Relaxed structures: Ag2BiPS4

In Ag2BiPS4, every Bi atom was replaced by Y, Sb or La. Each began in the structure of Ag2BiPS4, and the atoms and the lattice relaxed within its symmetry.

Ag2BiPS4 (C2/m), unstable to distortion according to a learned potential, relaxed in PBEsol (VASP):
{"group": "C2/m", "cell": {"a": 12.326, "b": 3.776, "c": 6.645, "beta": 100.38}, "sites": [["Ag", "4i", 0.2343, 0.5, 0.7512], ["Bi", "2c", 0, 0, 0.5], ["P", "2b", 0, 0.5, 0], ["S", "4i", 0.116, 0, 0.8997], ["S", "4i", 0.1295, 0.5, 0.3437]]}

Ag2YPS4 (C2/m), held on the lattice of Ag2BiPS4, relaxed in PBEsol (VASP):
{"group": "C2/m", "cell": {"a": 12.291, "b": 3.78, "c": 6.654, "beta": 100.44}, "sites": [["Ag", "4i", 0.234, 0.5, 0.7432], ["P", "2b", 0, 0.5, 0], ["S", "4i", 0.1131, 0, 0.8923], ["S", "4i", 0.12, 0.5, 0.3452], ["Y", "2c", 0, 0, 0.5]]}
